Relaxed structures: CrBr3

A uniaxial stress strained CrBr3 along [1-100]. Positive strain is tensile. The atoms and the rest of the lattice relaxed, so that the only stress is the imposed one.

CrBr3 (R-3), -0.5% uniaxial strain along [1-100], spin-polarized, relaxed in rev-vdW-DF2 (VASP):
{"group": "P-1", "cell": {"a": 6.3, "b": 6.3, "c": 7.08, "alpha": 63.62, "beta": 63.73, "gamma": 60.31}, "sites": [["Br", "2i", 0.0779, 0.7287, 0.7643], ["Br", "2i", 0.2721, 0.5696, 0.2361], ["Br", "2i", 0.4293, 0.0772, 0.7644], ["Cr", "2i", 0.3334, 0.3334, 0.9992]]}

CrBr3 (R-3), -1% uniaxial strain along [1-100], spin-polarized, relaxed in rev-vdW-DF2 (VASP):
{"group": "P-1", "cell": {"a": 6.278, "b": 6.278, "c": 7.076, "alpha": 63.75, "beta": 63.95, "gamma": 60.63}, "sites": [["Br", "2i", 0.0783, 0.7293, 0.7644], ["Br", "2i", 0.2723, 0.5691, 0.2365], ["Br", "2i", 0.4286, 0.0767, 0.7646], ["Cr", "2i", 0.3332, 0.3332, 0.9992]]}

CrBr3 (R-3), -1.5% uniaxial strain along [1-100], spin-polarized, relaxed in rev-vdW-DF2 (VASP):
{"group": "P-1", "cell": {"a": 6.257, "b": 6.257, "c": 7.071, "alpha": 63.87, "beta": 64.17, "gamma": 60.95}, "sites": [["Br", "2i", 0.0787, 0.7298, 0.7644], ["Br", "2i", 0.2725, 0.5687, 0.2369], ["Br", "2i", 0.428, 0.0763, 0.7647], ["Cr", "2i", 0.3329, 0.333, 0.9992]]}

CrBr3 (R-3), -1.5% uniaxial strain along [1-100], other dimensions held, spin-polarized, relaxed in rev-vdW-DF2 (VASP):
{"group": "P-1", "cell": {"a": 6.251, "b": 6.251, "c": 7.057, "alpha": 63.93, "beta": 63.93, "gamma": 60.75}, "sites": [["Br", "2i", 0.0796, 0.7297, 0.7638], ["Br", "2i", 0.2704, 0.5703, 0.2376], ["Br", "2i", 0.4287, 0.0759, 0.7639], ["Cr", "2i", 0.3331, 0.3332, 0.9992]]}
